Relaxed structures: CaPdPb

The amount of Au in CaPdPb was varied, by putting it in place of one Pd atom (next to 3 Ca and 6 Pb) in cells of 27 and 18 atoms. In each cell the atoms and the lattice relaxed.

CaPdPb (P-62m), relaxed in PBEsol (VASP):
{"group": "P-62m", "cell": {"a": 7.901, "c": 3.76}, "sites": [["Ca", "3g", 0, 0.6019, 0.5], ["Pb", "3f", 0, 0.2713, 0], ["Pd", "1b", 0, 0, 0.5], ["Pd", "2c", "1/3", "2/3", 0]]}

Au substituting for Pd (next to 3 Ca and 6 Pb) in CaPdPb (P-62m), 11.1% Au, relaxed in PBEsol (VASP):
{"group": "R3m", "cell": {"a": 13.57, "c": 11.624}, "sites": [["Au", "3a", 0, 0, 0.8339], ["Ca", "9b", 0.1975, 0.3951, 0.8354], ["Ca", "9b", 0.2012, 0.4025, 0.165], ["Ca", "9b", 0.2023, 0.4047, 0.4994], ["Pb", "9b", 0.0895, 0.1791, 0.0106], ["Pb", "9b", 0.0898, 0.1796, 0.6572], ["Pb", "9b", 0.0929, 0.1857, 0.3324], ["Pd", "3a", 0, 0, 0.1776], ["Pd", "3a", 0, 0, 0.4886], ["Pd", "18c", 0.0016, 0.3336, 0.6666]]}

Au substituting for Pd (next to 3 Ca and 6 Pb) in CaPdPb (P-62m), 16.7% Au, relaxed in PBEsol (VASP):
{"group": "P-62m", "cell": {"a": 7.928, "c": 7.568}, "sites": [["Au", "1b", 0, 0, 0.5], ["Ca", "3f", 0, 0.6071, 0], ["Ca", "3g", 0, 0.6031, 0.5], ["Pb", "6i", 0, 0.2777, 0.244], ["Pd", "1a", 0, 0, 0], ["Pd", "4h", "1/3", "2/3", 0.2475]]}
